CrPt2CoO4 (C2/m)

The starting structure is that of PtCoO2 (R-3m), with half of the Co replaced by Cr in one ordered arrangement.

The geometry is from PBEsol (VASP, 520 eV cutoff) under symmetry constraints. Values from the machine-learned potential SevenNet-0 follow a separate relaxation.

Computing times, on virtual CPUs of a shared server
Method | k-points | One run
PBEsol (VASP) | 14×8×14 | 4.6 min on 16 CPUs
SevenNet-0 | n/a | under 1 s on 1 CPU
One run is the wall time to compute the 8-atom cell from scratch, at fixed geometry with those k-points, plus any analysis of its bands, orbitals and charges, which differs between methods.

The density of states is a broadened average over interpolated bands, and can be 20% or more from the value at the Fermi level itself. The orbitals' densities at the program's own Fermi level add up to more than the PBEsol density of states. Two such values in three are over 10% too low, and some by half. PBEsol often misses the gap of magnetic compounds like this one. The spins were started parallel, and another order may lie lower.

data_CrPt2CoO4
_symmetry_space_group_name_H-M 'C2/m'
_symmetry_Int_Tables_number 12
_cell_length_a 12.125
_cell_length_b 2.856
_cell_length_c 4.891
_cell_angle_alpha 90
_cell_angle_beta 98
_cell_angle_gamma 90
loop_
_atom_site_label
_atom_site_fract_x
_atom_site_fract_y
_atom_site_fract_z
O1 0.0831 0 0.1876
O2 0.4152 0 0.3011
Cr1 0 0 0.5
Co1 0 0.5 0
Pt1 0.2489 0 0.2444

Formation energy (eV/atom): PBEsol gives −1.153
Spin moment per atom (μB): PBEsol gives 0.37
Volume per atom (Å³): PBEsol gives 10.48, SevenNet-0 gives 11.94
Bulk modulus (GPa): SevenNet-0 gives 160
Density of states at E_F (states/eV per atom): PBEsol gives 0.19

It has no band gap in PBEsol, and the states at the Fermi level are mainly Pt d. In Quantum ESPRESSO, PBEsol converged to another spin state.

At 0 K, SevenNet-0 finds no imaginary vibration in a supercell of 32 atoms.